Cs4Sb3AsP2 (Cm)

This crystal was built from Cs4Sb3P3 (Cm; itself made from Cs2P3 by substitution) by replacing 33.3% of the P by As in an ordered pattern.

How was it computed?
We optimised the atoms and lattice with plane-wave PBE in VASP, keeping the symmetry. We then ran the hybrid HSE06@PBE (GPAW) and r2SCAN (VASP) on the result. For comparison we relaxed it with the machine-learned potential PET-OMat-S.

Computing times, on virtual CPUs of a shared server
Method | k-points | One run
PBE (VASP) | 4×4×3 | not given
r2SCAN (VASP) | 4×4×3 | not given
HSE06@PBE (GPAW) | 2×2×2 | 1.8 min on 4 CPUs
PET-OMat-S | n/a | under 1 s on 1 CPU
One run is the wall time to compute the 10-atom cell from scratch, at fixed geometry with those k-points, plus any analysis of its bands, orbitals and charges, which differs between methods.

The formation energy's elemental references include orthorhombic P. In PBE, the conduction edge lies off the points of symmetry and was only roughly located, which at times puts the electron mass 10% or more off.

Where are the atoms?
The crystal is monoclinic (Cm). Its primitive cell in extended XYZ format, in Å:
10
Lattice="4.9953 -5.51 0.0743 4.9953 5.51 0.0743 -4.8718 0 8.3267" pbc="T T T"
As -2.799 0 7.146
P 2.175 0 1.101
P 5.277 0 6.04
Sb 7.638 0 1.498
Sb 2.957 0 7.008
Sb 0.175 0 2.62
Cs 2.554 -2.794 4.259
Cs 2.554 2.794 4.259
Cs 0.095 2.608 8.385
Cs 0.095 -2.608 8.385

What does the calculation predict?
Band gap (eV): PBE gives 0.46, HSE06@PBE gives 0.90, r2SCAN gives 0.67
Formation energy (eV/atom): PBE gives −0.396, PET-OMat-S gives −0.383
Volume per atom (Å³): PBE gives 46.24, PET-OMat-S gives 45.85
Bulk modulus (GPa): PET-OMat-S gives 9
Harmonic-mean electron mass (m_e): PBE gives 0.648
Harmonic-mean hole mass (m_e): PBE gives 0.54

In PBE the gap is nearly direct.

What is known of its stability?
At 0 K, PET-OMat-S finds no imaginary vibration in a supercell of 40 atoms. Its PBE energy of mixing from Cs4Sb3P3 and Cs4Sb3As3 in the Cm structure is +17 meV/atom.